Relaxed structures: LiErSe2

Biaxial strain was applied to LiErSe2 in the (0001) plane. Positive strain is tensile. Indices refer to the conventional cell of the ordered crystal (R-3m). On the cubic axes of the simpler crystal in which Li and Er aren't told apart, (0001) is of the type {111}. The atoms and the rest of the lattice relaxed, so that the only stress is the imposed one.

LiErSe2 (R-3m), spin-polarized, relaxed in PBE (VASP):
{"group": "R-3m", "cell": {"a": 4.085, "c": 19.169}, "sites": [["Er", "3a", 0, 0, 0], ["Li", "3b", 0, 0, 0.5], ["Se", "6c", 0, 0, 0.2491]]}

LiErSe2 (R-3m), -1.2% biaxial strain in the (0001) plane, spin-polarized, relaxed in PBE (VASP):
{"group": "R-3m", "cell": {"a": 4.035, "c": 19.367}, "sites": [["Er", "3a", 0, 0, 0], ["Li", "3b", 0, 0, 0.5], ["Se", "6c", 0, 0, 0.2487]]}

LiErSe2 (R-3m), +2.4% biaxial strain in the (0001) plane, other dimensions held, spin-polarized, relaxed in PBE (VASP):
{"group": "R-3m", "cell": {"a": 4.182, "c": 19.168}, "sites": [["Er", "3a", 0, 0, 0], ["Li", "3b", 0, 0, 0.5], ["Se", "6c", 0, 0, 0.2506]]}
